Tetragonal Co2AgNi from first principles

This crystal was derived from Co2PtNi (P4/mmm; itself made from Co3Ni by substitution) by replacing Pt by Ag.

PBEsol: plane-wave DFT (VASP), gave the structure
MACE-MPA-0: machine-learned potential, relaxed for itself
r2SCAN: meta-GGA DFT (Quantum ESPRESSO), at the PBEsol geometry

Computing times, on virtual CPUs of a shared AMD EPYC server
Method | k-points | One run
PBEsol (VASP) | 11×11×11 | not given
r2SCAN (Quantum ESPRESSO) | 11×11×11 | 8.5 min on 12 CPUs
RPA@PBEsol (VASP) | n/a | not given
MACE-MPA-0 | n/a | under 1 s on 1 CPU
PBEsol+DMFT (w2dynamics) | 18×18×18 | not given
One run is the wall time to compute the 4-atom cell from scratch, at fixed geometry with those k-points, plus any analysis of its bands, orbitals and charges, which differs between methods. The RPA's time for a cell covers about twenty starts of its program, on the primitive cell and several k-meshes, which count as one run. DMFT's k-points and times are for primitive cells, which can have fewer atoms, and one run covers its bands and all the iterations of its loop.

The anisotropy is the energy with the spins across an axis, as a mean over such directions, less that with them along it. Here that axis is the crystal's main axis of symmetry. It is the spin-orbit part alone, with no dipolar or shape energy, for a perfectly ordered crystal at 0 K, from the magnetic force theorem on a finer k-mesh than the one listed (in the first method, 18×18×17). In tests on 17 metals, PBEsol gave the measured sign for 16, but came within a factor of two for only 10. Bulk Co2AgNi was computed with parallel spins. At its relaxed geometry under PBEsol, the lower of two antiparallel starts ends about 40 meV per magnetic atom higher, and no other order was tried.

The crystal is tetragonal, P4/mmm (No. 123), with a = 3.577 Å, c = 3.744 Å. Its sites are Co 2e (0, 1/2, 1/2); Ni 1a (0, 0, 0); Ag 1c (1/2, 1/2, 0).

Formation energy (eV/atom): PBEsol gives 0.334, MACE-MPA-0 gives 0.343
Spin moment per atom (μB): PBEsol gives 1.00, r2SCAN gives 1.13
Volume per atom (Å³): PBEsol gives 11.97, MACE-MPA-0 gives 12.68
Magnetocrystalline anisotropy (positive for an easy axis), in meV/atom: PBEsol gives 0.133

It has no band gap in PBEsol, and the states at the Fermi level are mainly Co d and Ni d. Dynamical mean-field theory (PBEsol+DMFT in w2dynamics; U = 7.3 eV and J = 0.88 eV on Co d; U = 8.5 eV and J = 0.93 eV on Ni d) describes the paramagnet at 600 K. Such results depend on U and J. The paramagnet is a metal whose quasiparticles are damped, so its mass enhancement is rough. It has a mass enhancement of 4.8 and unscreened d moments of up to 1.5 μB.

At 0 K, MACE-MPA-0 finds it unstable, with imaginary vibration in a supercell of 32 atoms (down to 39i cm⁻¹). In PBEsol it is unstable against its elements. The RPA's numerical error is about 5 meV per atom in a crystal with a clear gap and 15 in one without (40 in a magnetic metal), or at times three times that, so it doesn't resolve smaller differences. Its formation energies count from magnetic elements whose own energies can be 0.1 to 0.2 eV per atom off. In RPA@PBEsol (VASP), at the PBEsol geometry and so with some strain energy, this crystal's formation energy from the elements is 0.284 eV/atom.